Relaxed structures: AgMg2GaO4

In AgMg2GaO4, every Ag atom was replaced by Na, K or Au. Each began in the structure of AgMg2GaO4, and the atoms and the lattice relaxed within its symmetry.

AgMg2GaO4 (I-42m), relaxed in optPBE-vdW (VASP):
{"group": "I-42m", "cell": {"a": 4.88, "c": 8.799}, "sites": [["Ag", "2a", 0, 0, 0], ["Ga", "2b", 0, 0, 0.5], ["Mg", "4d", 0, 0.5, 0.25], ["O", "8i", 0.2094, 0.2094, 0.637]]}

NaMg2GaO4 (I-42m), relaxed in PBEsol (VASP):
{"group": "I-42m", "cell": {"a": 4.891, "c": 8.282}, "sites": [["Ga", "2b", 0, 0, 0.5], ["Mg", "4d", 0, 0.5, 0.25], ["Na", "2a", 0, 0, 0], ["O", "8i", 0.2158, 0.2158, 0.6339]]}

NaMg2GaO4 (I-42m), relaxed in r2SCAN (our DFT code):
{"group": "I-42m", "cell": {"a": 4.864, "c": 8.333}, "sites": [["Ga", "2b", 0, 0, 0.5], ["Mg", "4d", 0, 0.5, 0.25], ["Na", "2a", 0, 0, 0], ["O", "8i", 0.2156, 0.2156, 0.6334]]}

NaMg2GaO4 (I-42m), relaxed in optPBE-vdW (VASP):
{"group": "I-42m", "cell": {"a": 4.879, "c": 8.594}, "sites": [["Ga", "2b", 0, 0, 0.5], ["Mg", "4d", 0, 0.5, 0.25], ["Na", "2a", 0, 0, 0], ["O", "8i", 0.2168, 0.2168, 0.6336]]}

KMg2GaO4 (I-42m), relaxed in PBEsol (VASP):
{"group": "I-42m", "cell": {"a": 5.202, "c": 7.714}, "sites": [["Ga", "2b", 0, 0, 0.5], ["K", "2a", 0, 0, 0], ["Mg", "4d", 0, 0.5, 0.25], ["O", "8i", 0.199, 0.199, 0.6489]]}

KMg2GaO4 (I-42m), relaxed in r2SCAN (our DFT code):
{"group": "I-42m", "cell": {"a": 5.196, "c": 7.731}, "sites": [["Ga", "2b", 0, 0, 0.5], ["K", "2a", 0, 0, 0], ["Mg", "4d", 0, 0.5, 0.25], ["O", "8i", 0.1981, 0.1981, 0.6488]]}

KMg2GaO4 (I-42m), relaxed in optPBE-vdW (VASP):
{"group": "I-42m", "cell": {"a": 5.222, "c": 7.966}, "sites": [["Ga", "2b", 0, 0, 0.5], ["K", "2a", 0, 0, 0], ["Mg", "4d", 0, 0.5, 0.25], ["O", "8i", 0.199, 0.199, 0.6485]]}

AuMg2GaO4 (I-42m), unstable to distortion according to a learned potential, relaxed in PBEsol (VASP):
{"group": "I-42m", "cell": {"a": 4.813, "c": 8.766}, "sites": [["Au", "2a", 0, 0, 0], ["Ga", "2b", 0, 0, 0.5], ["Mg", "4d", 0, 0.5, 0.25], ["O", "8i", 0.2083, 0.2083, 0.6362]]}

AuMg2GaO4 (I-42m), unstable to distortion according to a learned potential, relaxed in r2SCAN (our DFT code):
{"group": "I-42m", "cell": {"a": 4.822, "c": 8.763}, "sites": [["Au", "2a", 0, 0, 0], ["Ga", "2b", 0, 0, 0.5], ["Mg", "4d", 0, 0.5, 0.25], ["O", "8i", 0.2065, 0.2065, 0.6368]]}

AuMg2GaO4 (I-42m), unstable to distortion according to a learned potential, relaxed in optPBE-vdW (VASP):
{"group": "I-42m", "cell": {"a": 4.88, "c": 8.881}, "sites": [["Au", "2a", 0, 0, 0], ["Ga", "2b", 0, 0, 0.5], ["Mg", "4d", 0, 0.5, 0.25], ["O", "8i", 0.2064, 0.2064, 0.6382]]}

AuMg2GaO4 (I-42m), held on the lattice of AgMg2GaO4, relaxed in HSE06 (our DFT code):
{"group": "I-42m", "cell": {"a": 4.829, "c": 8.692}, "sites": [["Au", "2a", 0, 0, 0], ["Ga", "2b", 0, 0, 0.5], ["Mg", "4d", 0, 0.5, 0.25], ["O", "8i", 0.2073, 0.2073, 0.6365]]}

AuMg2GaO4 (I-42m), held on the lattice of AgMg2GaO4, relaxed in PBEsol (VASP):
{"group": "I-42m", "cell": {"a": 4.816, "c": 8.683}, "sites": [["Au", "2a", 0, 0, 0], ["Ga", "2b", 0, 0, 0.5], ["Mg", "4d", 0, 0.5, 0.25], ["O", "8i", 0.2086, 0.2086, 0.6365]]}

AuMg2GaO4 (I-42m), held on the lattice of AgMg2GaO4, relaxed in r2SCAN (our DFT code):
{"group": "I-42m", "cell": {"a": 4.833, "c": 8.65}, "sites": [["Au", "2a", 0, 0, 0], ["Ga", "2b", 0, 0, 0.5], ["Mg", "4d", 0, 0.5, 0.25], ["O", "8i", 0.2067, 0.2067, 0.6372]]}

AuMg2GaO4 (I-42m), held on the lattice of AgMg2GaO4, relaxed in optPBE-vdW (VASP):
{"group": "I-42m", "cell": {"a": 4.879, "c": 8.8}, "sites": [["Au", "2a", 0, 0, 0], ["Ga", "2b", 0, 0, 0.5], ["Mg", "4d", 0, 0.5, 0.25], ["O", "8i", 0.2066, 0.2066, 0.6385]]}
